Orthorhombic Sc3SeS2 from first principles

The starting structure is a calculated one from the Alexandria database (agm003429235).

The geometry is from r2SCAN (our DFT code, 500 eV cutoff) under symmetry constraints. Single-point runs followed with the hybrid HSE06 (our DFT code). Values from PBEsol (our DFT code) and the machine-learned potential SevenNet-0 follow a separate relaxation.

Computing times, on virtual CPUs of a shared AMD EPYC server
Method | k-points | One run
r2SCAN (our DFT code) | 11×11×11 | 75 s on 1 CPU
r2SCAN (GPAW) | 11×11×11 | not given
PBEsol (our DFT code) | 11×11×11 | 51 s on 1 CPU
MS-B86bl (VASP) | 11×11×11 | not given
r2SCAN+SOC (our DFT code) | 11×11×11 | 60 s on 4 CPUs
HSE06 (our DFT code) | 10×10×10 | 54 s on 12 CPUs
SevenNet-0 | n/a | under 1 s on 1 CPU
One run is the wall time to compute the 6-atom cell from scratch, at fixed geometry with those k-points, plus any analysis of its bands, orbitals and charges, which differs between methods.

The formation energy's elemental references include the S8 molecule. HSE06 tends to make a metal's bands too wide and its moments too large, so a GGA is often nearer to measurement. The density of states is a broadened average over interpolated bands, and can be 20% or more from the value at the Fermi level itself.

The crystal is orthorhombic (Immm). Its primitive cell in extended XYZ format, in Å:
6
Lattice="-3.7439 0 0 0 5.2948 0 1.872 -2.6474 -5.62" pbc="T T T"
S 0 2.647 -3.785
S -1.872 0 -1.835
Sc 0 0 0
Sc -1.872 2.647 -2.031
Sc 0 0 -3.589
Se 0 2.647 0

Property | Method and value
Formation energy (eV/atom) | r2SCAN gives −2.031, PBEsol gives −1.899, SevenNet-0 gives −1.800
Volume per atom (Å³) | r2SCAN gives 18.57, PBEsol gives 17.91, SevenNet-0 gives 18.78
Bulk modulus (GPa) | PBEsol gives 102, SevenNet-0 gives 87
Density of states at E_F (states/eV per atom) | r2SCAN gives 0.53, HSE06 gives 0.43, PBEsol gives 0.53
Shear modulus (GPa) | PBEsol gives 54, SevenNet-0 gives 29
Debye temperature from elasticity (K) | PBEsol gives 450, SevenNet-0 gives 334
Highest phonon at Γ (cm⁻¹) | PBEsol gives 337, SevenNet-0 gives 275

It has no band gap in r2SCAN, and the states at the Fermi level are mainly Sc d. It has none in HSE06 either.

At 0 K, PBEsol finds no imaginary vibration at the zone centre.